Relaxed structures: AuIn2

In AuIn2, every Au atom was replaced by Cu, Pd or Ag. Each began in the structure of AuIn2, and the atoms and the lattice relaxed within its symmetry.

AuIn2 (R3m), unstable to distortion according to a learned potential, relaxed in PBE (GPAW):
{"group": "R3m", "cell": {"a": 3.692, "c": 18.993}, "sites": [["Au", "3a", 0, 0, 0.2222], ["In", "3a", 0, 0, 0.7871], ["In", "3a", 0, 0, 0.9907]]}

CuIn2 (R3m), unstable to distortion according to a learned potential, relaxed in PBE (GPAW):
{"group": "R3m", "cell": {"a": 3.376, "c": 19.618}, "sites": [["Cu", "3a", 0, 0, 0.778], ["In", "3a", 0, 0, 0.011], ["In", "3a", 0, 0, 0.211]]}

AgIn2 (R3m), unstable to distortion according to a learned potential, relaxed in PBE (GPAW):
{"group": "R3m", "cell": {"a": 3.415, "c": 20.955}, "sites": [["Ag", "3a", 0, 0, 0.2221], ["In", "3a", 0, 0, 0.7835], ["In", "3a", 0, 0, 0.9944]]}

PdIn2 (R3m), held on the lattice of AuIn2, relaxed in PBE (GPAW):
{"group": "R3m", "cell": {"a": 3.692, "c": 18.995}, "sites": [["In", "3a", 0, 0, 0.0141], ["In", "3a", 0, 0, 0.2078], ["Pd", "3a", 0, 0, 0.7781]]}
